Relaxed structures: Li3NbS4

The amount of Ga in Li3NbS4 was varied, by putting it in place of one Li atom in cells of 64, 32 and 16 atoms. In each cell the atoms and the lattice relaxed.

Li3NbS4 (P-43m), relaxed in rSCAN (GPAW):
{"group": "P-43m", "cell": {"a": 6.076}, "sites": [["Li", "3d", 0, 0, 0.5], ["Nb", "1a", 0, 0, 0], ["S", "4e", 0.2154, 0.2154, 0.2154]]}

Li3NbS4 (P-43m), relaxed in vdW-DF-cx (SIESTA):
{"group": "P-43m", "cell": {"a": 6.016}, "sites": [["Li", "3d", 0, 0, 0.5], ["Nb", "1a", 0, 0, 0], ["S", "4e", 0.2194, 0.2194, 0.2194]]}

Ga substituting for Li in Li3NbS4 (P-43m), 4.17% Ga, relaxed in r2SCAN (our DFT code):
{"group": "P-42m", "cell": {"a": 12.095, "c": 12.387}, "sites": [["Ga", "1a", 0, 0, 0], ["Li", "1b", 0.5, 0.5, 0.5], ["Li", "1c", 0, 0, 0.5], ["Li", "1d", 0.5, 0.5, 0], ["Li", "2e", 0, 0.5, 0], ["Li", "2f", 0, 0.5, 0.5], ["Li", "8o", 0.0064, 0.2494, 0.2554], ["Li", "8o", 0.25, 0.4994, 0.7495], ["Nb", "2g", 0, 0, 0.2706], ["Nb", "2h", 0.5, 0.5, 0.25], ["Nb", "4m", 0, 0.5, 0.2501], ["S", "4n", 0.1011, 0.1011, 0.8499], ["S", "4n", 0.1117, 0.1117, 0.3701], ["S", "4n", 0.3918, 0.3918, 0.8565], ["S", "4n", 0.3918, 0.3918, 0.3566], ["S", "8o", 0.1076, 0.3914, 0.6432], ["S", "8o", 0.1087, 0.3919, 0.1438]]}

Ga substituting for Li in Li3NbS4 (P-43m), 4.17% Ga, relaxed in PBEsol (our DFT code):
{"group": "P-42m", "cell": {"a": 11.999, "c": 12.302}, "sites": [["Ga", "1a", 0, 0, 0], ["Li", "1b", 0.5, 0.5, 0.5], ["Li", "1c", 0, 0, 0.5], ["Li", "1d", 0.5, 0.5, 0], ["Li", "2e", 0, 0.5, 0], ["Li", "2f", 0, 0.5, 0.5], ["Li", "8o", 0.0062, 0.2493, 0.2552], ["Li", "8o", 0.25, 0.4994, 0.7495], ["Nb", "2g", 0, 0, 0.2708], ["Nb", "2h", 0.5, 0.5, 0.25], ["Nb", "4m", 0, 0.5, 0.2501], ["S", "4n", 0.1011, 0.1011, 0.851], ["S", "4n", 0.1122, 0.1122, 0.3707], ["S", "4n", 0.3912, 0.3912, 0.857], ["S", "4n", 0.3913, 0.3913, 0.3571], ["S", "8o", 0.1081, 0.3908, 0.6428], ["S", "8o", 0.1093, 0.3914, 0.1433]]}

Ga substituting for Li in Li3NbS4 (P-43m), 4.17% Ga, relaxed in vdW-DF-cx (SIESTA):
{"group": "P-42m", "cell": {"a": 11.987, "c": 12.325}, "sites": [["Ga", "1a", 0, 0, 0], ["Li", "1b", 0.5, 0.5, 0.5], ["Li", "1c", 0, 0, 0.5], ["Li", "1d", 0.5, 0.5, 0], ["Li", "2e", 0, 0.5, 0], ["Li", "2f", 0, 0.5, 0.5], ["Li", "8o", 0.0071, 0.2494, 0.2561], ["Li", "8o", 0.25, 0.4993, 0.7498], ["Nb", "2g", 0, 0, 0.2729], ["Nb", "2h", 0.5, 0.5, 0.25], ["Nb", "4m", 0, 0.5, 0.25], ["S", "4n", 0.1033, 0.1033, 0.8473], ["S", "4n", 0.1136, 0.1136, 0.3729], ["S", "4n", 0.3903, 0.3903, 0.358], ["S", "4n", 0.3903, 0.3903, 0.8581], ["S", "8o", 0.1092, 0.3901, 0.6419], ["S", "8o", 0.1101, 0.3903, 0.1422]]}

Ga substituting for Li in Li3NbS4 (P-43m), 8.33% Ga, relaxed in r2SCAN (our DFT code):
{"group": "I-42m", "cell": {"a": 12.071, "c": 12.67}, "sites": [["Ga", "2a", 0, 0, 0], ["Li", "2b", 0, 0, 0.5], ["Li", "4c", 0, 0.5, 0], ["Li", "16j", 0.0063, 0.2495, 0.7439], ["Nb", "4d", 0, 0.5, 0.25], ["Nb", "4e", 0, 0, 0.2704], ["S", "8i", 0.1021, 0.1021, 0.1547], ["S", "8i", 0.1112, 0.1112, 0.631], ["S", "16j", 0.1081, 0.3916, 0.3546]]}

Ga substituting for Li in Li3NbS4 (P-43m), 8.33% Ga, relaxed in PBEsol (our DFT code):
{"group": "I-42m", "cell": {"a": 11.969, "c": 12.545}, "sites": [["Ga", "2a", 0, 0, 0], ["Li", "2b", 0, 0, 0.5], ["Li", "4c", 0, 0.5, 0], ["Li", "16j", 0.0065, 0.2494, 0.7451], ["Nb", "4d", 0, 0.5, 0.25], ["Nb", "4e", 0, 0, 0.2699], ["S", "8i", 0.1017, 0.1017, 0.1514], ["S", "8i", 0.1119, 0.1119, 0.631], ["S", "16j", 0.1083, 0.3905, 0.3553]]}

Ga substituting for Li in Li3NbS4 (P-43m), 8.33% Ga, relaxed in vdW-DF-cx (SIESTA):
{"group": "I-42m", "cell": {"a": 11.955, "c": 12.585}, "sites": [["Ga", "2a", 0, 0, 0], ["Li", "2b", 0, 0, 0.5], ["Li", "4c", 0, 0.5, 0], ["Li", "16j", 0.0078, 0.2496, 0.7437], ["Nb", "4d", 0, 0.5, 0.25], ["Nb", "4e", 0, 0, 0.2719], ["S", "8i", 0.1039, 0.1039, 0.1552], ["S", "8i", 0.1132, 0.1132, 0.6286], ["S", "16j", 0.1093, 0.3899, 0.3563]]}

Ga substituting for Li in Li3NbS4 (P-43m), 16.7% Ga, relaxed in r2SCAN (our DFT code):
{"group": "I-4m2", "cell": {"a": 8.504, "c": 13.115}, "sites": [["Ga", "2a", 0, 0, 0], ["Li", "2b", 0, 0, 0.5], ["Li", "8h", 0.2402, 0.2598, 0.75], ["Nb", "4e", 0, 0, 0.2681], ["S", "8i", 0, 0.2062, 0.1576], ["S", "8i", 0, 0.2226, 0.6358]]}

Ga substituting for Li in Li3NbS4 (P-43m), 16.7% Ga, relaxed in PBEsol (our DFT code):
{"group": "I-4m2", "cell": {"a": 8.428, "c": 12.938}, "sites": [["Ga", "2a", 0, 0, 0], ["Li", "2b", 0, 0, 0.5], ["Li", "8h", 0.2401, 0.2599, 0.75], ["Nb", "4e", 0, 0, 0.2679], ["S", "8i", 0, 0.205, 0.1539], ["S", "8i", 0, 0.2241, 0.6351]]}

Ga substituting for Li in Li3NbS4 (P-43m), 16.7% Ga, relaxed in LDA (ABINIT):
{"group": "I-4m2", "cell": {"a": 8.21, "c": 12.648}, "sites": [["Ga", "2a", 0, 0, 0], ["Li", "2b", 0, 0, 0.5], ["Li", "8h", 0.2391, 0.2609, 0.75], ["Nb", "4e", 0, 0, 0.2693], ["S", "8i", 0, 0.2076, 0.1515], ["S", "8i", 0, 0.2294, 0.6324]]}

Ga substituting for Li in Li3NbS4 (P-43m), 16.7% Ga, relaxed in rSCAN (GPAW):
{"group": "I-4m2", "cell": {"a": 8.52, "c": 13.099}, "sites": [["Ga", "2a", 0, 0, 0], ["Li", "2b", 0, 0, 0.5], ["Li", "8h", 0.2404, 0.2596, 0.75], ["Nb", "4e", 0, 0, 0.2676], ["S", "8i", 0, 0.2049, 0.1569], ["S", "8i", 0, 0.2216, 0.6364]]}

Ga substituting for Li in Li3NbS4 (P-43m), 16.7% Ga, relaxed in vdW-DF-cx (SIESTA):
{"group": "I-4m2", "cell": {"a": 8.411, "c": 13.004}, "sites": [["Ga", "2a", 0, 0, 0], ["Li", "2b", 0, 0, 0.5], ["Li", "8h", 0.2386, 0.2614, 0.75], ["Nb", "4e", 0, 0, 0.2694], ["S", "8i", 0, 0.2091, 0.1568], ["S", "8i", 0, 0.2265, 0.6331]]}
